Relaxed structures: Hf4InBi

In Hf4InBi, a fraction x of the Hf atoms was replaced by Zr. Every composition used one cell of 12 atoms with 8 of these sites, and the atoms and the lattice relaxed.

Hf4InBi (Cmmm), relaxed in PBEsol (VASP):
{"group": "Cmmm", "cell": {"a": 5.17, "b": 9.741, "c": 5.159}, "sites": [["Bi", "2c", 0, 0.5, 0.5], ["Hf", "4i", 0, 0.3326, 0], ["Hf", "4j", 0, 0.1642, 0.5], ["In", "2a", 0, 0, 0]]}

Hf5Zr3In2Bi2 (Imm2), relaxed in PBEsol (VASP):
{"group": "Imm2", "cell": {"a": 5.205, "b": 10.367, "c": 9.745}, "sites": [["Bi", "2a", 0, 0, 0.5016], ["Bi", "2b", 0, 0.5, 0.4981], ["Hf", "2a", 0, 0, 0.163], ["Hf", "2b", 0, 0.5, 0.1634], ["Hf", "2b", 0, 0.5, 0.8359], ["Hf", "4d", 0, 0.2514, 0.667], ["In", "4d", 0, 0.2506, 0.0006], ["Zr", "2a", 0, 0, 0.8361], ["Zr", "4d", 0, 0.2488, 0.3334]]}

Hf3Zr5In2Bi2 (Imm2), relaxed in PBEsol (VASP):
{"group": "Imm2", "cell": {"a": 5.22, "b": 10.428, "c": 9.737}, "sites": [["Bi", "2a", 0, 0, 0.4981], ["Bi", "2b", 0, 0.5, 0.5016], ["Hf", "2b", 0, 0.5, 0.1631], ["Hf", "4d", 0, 0.2488, 0.6666], ["In", "4d", 0, 0.2506, 0.0006], ["Zr", "2a", 0, 0, 0.1628], ["Zr", "2a", 0, 0, 0.8365], ["Zr", "2b", 0, 0.5, 0.8359], ["Zr", "4d", 0, 0.2513, 0.3338]]}

HfZr3InBi (Amm2), relaxed in r2SCAN (VASP):
{"group": "Amm2", "cell": {"a": 5.276, "b": 5.269, "c": 9.854}, "sites": [["Bi", "2b", 0.5, 0, 0.4998], ["Hf", "2a", 0, 0, 0.6662], ["In", "2a", 0, 0, 0.0008], ["Zr", "2a", 0, 0, 0.3345], ["Zr", "2b", 0.5, 0, 0.1624], ["Zr", "2b", 0.5, 0, 0.8363]]}

HfZr3InBi (Amm2), relaxed in PBEsol (VASP):
{"group": "Amm2", "cell": {"a": 5.232, "b": 5.228, "c": 9.723}, "sites": [["Bi", "2b", 0.5, 0, 0.4995], ["Hf", "2a", 0, 0, 0.6667], ["In", "2a", 0, 0, 0.0007], ["Zr", "2a", 0, 0, 0.3343], ["Zr", "2b", 0.5, 0, 0.1627], ["Zr", "2b", 0.5, 0, 0.8363]]}

Zr4InBi (Cmmm), relaxed in PBEsol (VASP):
{"group": "Cmmm", "cell": {"a": 5.265, "b": 9.692, "c": 5.249}, "sites": [["Bi", "2c", 0, 0.5, 0.5], ["In", "2a", 0, 0, 0], ["Zr", "4i", 0, 0.3347, 0], ["Zr", "4j", 0, 0.1627, 0.5]]}
